Relaxed structures: Hf3NbO8

A uniaxial stress strained Hf3NbO8 along [010]. Positive strain is tensile. The atoms and the rest of the lattice relaxed, so that the only stress is the imposed one.

Hf3NbO8 (Cmmm), +1.5% uniaxial strain along [010], relaxed in r2SCAN:
{"group": "Cmmm", "cell": {"a": 7.132, "b": 10.215, "c": 3.545}, "sites": [["Hf", "2c", 0, 0.5, 0.5], ["Hf", "4e", 0.25, 0.25, 0], ["Nb", "2d", 0, 0, 0.5], ["O", "4i", 0, 0.1236, 0], ["O", "4i", 0, 0.3742, 0], ["O", "8q", 0.2483, 0.1245, 0.5]]}

Hf3NbO8 (Cmmm), +1.5% uniaxial strain along [010], relaxed in PBEsol:
{"group": "Cmmm", "cell": {"a": 7.1, "b": 10.176, "c": 3.536}, "sites": [["Hf", "2c", 0, 0.5, 0.5], ["Hf", "4e", 0.25, 0.25, 0], ["Nb", "2d", 0, 0, 0.5], ["O", "4i", 0, 0.123, 0], ["O", "4i", 0, 0.3741, 0], ["O", "8q", 0.2478, 0.1244, 0.5]]}

Hf3NbO8 (Cmmm), +3% uniaxial strain along [010], relaxed in r2SCAN:
{"group": "Cmmm", "cell": {"a": 7.124, "b": 10.366, "c": 3.53}, "sites": [["Hf", "2c", 0, 0.5, 0.5], ["Hf", "4e", 0.25, 0.25, 0], ["Nb", "2d", 0, 0, 0.5], ["O", "4i", 0, 0.1243, 0], ["O", "4i", 0, 0.3742, 0], ["O", "8q", 0.2481, 0.1244, 0.5]]}

Hf3NbO8 (Cmmm), +3% uniaxial strain along [010], relaxed in PBEsol:
{"group": "Cmmm", "cell": {"a": 7.094, "b": 10.327, "c": 3.518}, "sites": [["Hf", "2c", 0, 0.5, 0.5], ["Hf", "4e", 0.25, 0.25, 0], ["Nb", "2d", 0, 0, 0.5], ["O", "4i", 0, 0.124, 0], ["O", "4i", 0, 0.3741, 0], ["O", "8q", 0.2475, 0.1243, 0.5]]}

Hf3NbO8 (Cmmm), +4.5% uniaxial strain along [010], relaxed in r2SCAN:
{"group": "Cmmm", "cell": {"a": 7.11, "b": 10.517, "c": 3.519}, "sites": [["Hf", "2c", 0, 0.5, 0.5], ["Hf", "4e", 0.25, 0.25, 0], ["Nb", "2d", 0, 0, 0.5], ["O", "4i", 0, 0.1248, 0], ["O", "4i", 0, 0.3742, 0], ["O", "8q", 0.2479, 0.1244, 0.5]]}

Hf3NbO8 (Cmmm), +4.5% uniaxial strain along [010], relaxed in PBEsol:
{"group": "Cmmm", "cell": {"a": 7.081, "b": 10.477, "c": 3.506}, "sites": [["Hf", "2c", 0, 0.5, 0.5], ["Hf", "4e", 0.25, 0.25, 0], ["Nb", "2d", 0, 0, 0.5], ["O", "4i", 0, 0.1245, 0], ["O", "4i", 0, 0.3741, 0], ["O", "8q", 0.2474, 0.1242, 0.5]]}

Hf3NbO8 (Cmmm), +4.5% uniaxial strain along [010], other dimensions held, relaxed in r2SCAN:
{"group": "Cmmm", "cell": {"a": 7.14, "b": 10.517, "c": 3.563}, "sites": [["Hf", "2c", 0, 0.5, 0.5], ["Hf", "4e", 0.25, 0.25, 0], ["Nb", "2d", 0, 0, 0.5], ["O", "4i", 0, 0.1243, 0], ["O", "4i", 0, 0.3745, 0], ["O", "8q", 0.248, 0.1247, 0.5]]}

Hf3NbO8 (Cmmm), +4.5% uniaxial strain along [010], other dimensions held, relaxed in PBEsol:
{"group": "Cmmm", "cell": {"a": 7.111, "b": 10.477, "c": 3.553}, "sites": [["Hf", "2c", 0, 0.5, 0.5], ["Hf", "4e", 0.25, 0.25, 0], ["Nb", "2d", 0, 0, 0.5], ["O", "4i", 0, 0.1239, 0], ["O", "4i", 0, 0.3744, 0], ["O", "8q", 0.2475, 0.1246, 0.5]]}
